Computed properties of NaGaZr2O6 (P4/mmm)

This crystal was modelled from NaInZr2O6 (P4/mmm; itself made from SrHfO3 by substitution) by replacing In by Ga.

PBEsol: plane-wave DFT (VASP), gave the structure
MACE-MPA-0: machine-learned potential, relaxed for itself

Computing times, on virtual CPUs of a shared server
Method | k-points | One run
PBEsol (VASP) | 7×7×4 | 2.3 min on 1 CPU
r2SCAN (VASP) | 7×7×4 | 2.7 min on 2 CPUs
MACE-MPA-0 | n/a | under 1 s on 1 CPU
One run is the wall time to compute the 10-atom cell from scratch, at fixed geometry with those k-points, plus any analysis of its bands, orbitals and charges, which differs between methods.

A machine-learned potential finds that this structure, once disturbed, distorts and gains at least 476 meV per atom. The density of states is a broadened average over interpolated bands, and can be 20% or more from the value at the Fermi level itself.

{"space_group": "P4/mmm (No. 123)", "abc_angstrom": [4.073, 4.073, 8.188], "angles": [90, 90, 90], "sites": [["O", "4i", 0, 0.5, 0.212], ["O", "1a", 0, 0, 0], ["O", "1b", 0, 0, 0.5], ["Na", "1d", 0.5, 0.5, 0.5], ["Zr", "2g", 0, 0, 0.2478], ["Ga", "1c", 0.5, 0.5, 0]]}

Property | Method and value
Formation energy (eV/atom) | PBEsol gives −2.245, MACE-MPA-0 gives −2.341
Volume per atom (Å³) | PBEsol gives 13.58, MACE-MPA-0 gives 14.65
Density of states at E_F (states/eV per atom) | PBEsol gives 0.49

It has no band gap in PBEsol, and the states at the Fermi level are mainly O p.

At 0 K, MACE-MPA-0 finds it unstable, with imaginary vibration at the zone centre (down to 197i cm⁻¹).